Computed properties of Pt3Se2 (R32)

This crystal was derived from Pd3Se2 (R32) by replacing Pd by Pt.

r2SCAN: meta-GGA DFT (our DFT code), gave the structure
PBEsol: plane-wave DFT (our DFT code), relaxed for itself

Computing times, on virtual CPUs of a shared AMD EPYC server
Method | k-points | One run
r2SCAN (our DFT code) | 9×9×9 | 57 s on 1 CPU
PBEsol (our DFT code) | 9×9×9 | 42 s on 1 CPU
LAK (VASP) | 9×9×9 | not given
HSE06 (our DFT code) | 7×7×7 | 59 s on 4 CPUs
HSE03 (our DFT code) | 7×7×7 | 56 s on 4 CPUs
One run is the wall time to compute the 5-atom cell from scratch, at fixed geometry with those k-points, plus any analysis of its bands, orbitals and charges, which differs between methods.

A machine-learned potential finds that this structure, once disturbed, distorts and gains at least 22 meV per atom. The plasma energy is the unscreened one, from the bands' slopes on the Fermi surface, which was sampled on a fine grid of its own, and not on the k-mesh. It is not the plasmon's energy, which is shifted by transitions between bands. Among metals that have been measured, Drude fits to optical data mostly come within 10% of such values for simple and noble metals. They are up to about 40% lower for transition metals and their compounds, and lower still for strongly correlated ones. The mean over directions is a root mean square. Spin-orbit coupling can matter with Pt: in tests on metals with 5d elements, it lowered the plasma energy by 5% typically and 17% at most. The product ρλ of resistivity and mean free path follows from the Fermi surface alone, which was sampled on a fine grid of its own, and not on the k-mesh. It assumes one mean free path λ for all electrons, and gives neither ρ nor λ by itself. The smaller it is, the less resistivity a thin film's or wire's surfaces add. As a guide to real films it is rough: among metals that have been measured, fits to resistivity against thickness match it for some, and are larger for most, at times tenfold. The mean over directions is a harmonic one. Spin-orbit coupling can matter with Pt: in tests on W and Pt, it raised ρλ by 10 to 25%.

The crystal is trigonal (R32). Its primitive cell in POSCAR format:
Pt3Se2
1.0
3.2206 1.8594 2.6189
-3.2206 1.8594 2.6189
0 -3.7189 2.6189
Se Pt
2 3
Direct
0.2643 0.2643 0.2643
0.7357 0.7357 0.7357
0.2491 0.7509 0
0 0.2491 0.7509
0.7509 0 0.2491

Formation energy (eV/atom): r2SCAN gives −0.096, PBEsol gives −0.088
Volume per atom (Å³): r2SCAN gives 18.82, PBEsol gives 18.46
Drude plasma energy (mean over directions), in eV: r2SCAN gives 3.50, PBEsol gives 3.32
Resistivity times mean free path, ρλ (mean over directions), in 10⁻¹⁶ Ω m²: r2SCAN gives 19.6, PBEsol gives 21.8

It has no band gap in r2SCAN. It has none in HSE06 or HSE03 either. Local-orbital WC in the program SIESTA disagrees on the formation energy, giving 0.068 eV/atom.

At 0 K, PBEsol finds no imaginary vibration at the zone centre, though the machine-learned potential MACE-MPA-0 finds almost no stiffness against one strain.